Relaxed structures: Ge3SiO8

The Si and Ge atoms of Ge3SiO8 were arranged in different patterns on the sites that they share. All patterns used one cell of 24 atoms with 8 of these sites, and the atoms and the lattice relaxed.

Ge3SiO8 (Imm2), relaxed in PBE (VASP):
{"group": "Imm2", "cell": {"a": 6.256, "b": 6.262, "c": 11.413}, "sites": [["Ge", "2a", 0, 0, 0.3666], ["Ge", "2a", 0, 0, 0.6213], ["Ge", "2a", 0, 0, 0.8721], ["Ge", "2b", 0, 0.5, 0.4937], ["Ge", "2b", 0, 0.5, 0.7442], ["Ge", "2b", 0, 0.5, 0.9991], ["O", "4c", 0.1873, 0, 0.0032], ["O", "4c", 0.1892, 0, 0.2382], ["O", "4c", 0.1936, 0, 0.4936], ["O", "4c", 0.2012, 0, 0.7462], ["O", "4d", 0, 0.3045, 0.6193], ["O", "4d", 0, 0.3063, 0.8705], ["O", "4d", 0, 0.3063, 0.1272], ["O", "4d", 0, 0.3123, 0.364], ["Si", "2a", 0, 0, 0.1216], ["Si", "2b", 0, 0.5, 0.2445]]}

Ge3SiO8 (Immm), relaxed in PBE (VASP):
{"group": "Immm", "cell": {"a": 6.244, "b": 6.277, "c": 11.407}, "sites": [["Ge", "2a", 0, 0, 0], ["Ge", "2c", 0, 0, 0.5], ["Ge", "4i", 0, 0, 0.2499], ["Ge", "4j", 0, 0.5, 0.1278], ["O", "4g", 0, 0.3057, 0], ["O", "4h", 0, 0.3175, 0.5], ["O", "8l", 0, 0.3116, 0.2582], ["O", "8m", 0.1948, 0, 0.3754], ["O", "8m", 0.2004, 0, 0.1253], ["Si", "4j", 0, 0.5, 0.3778]]}
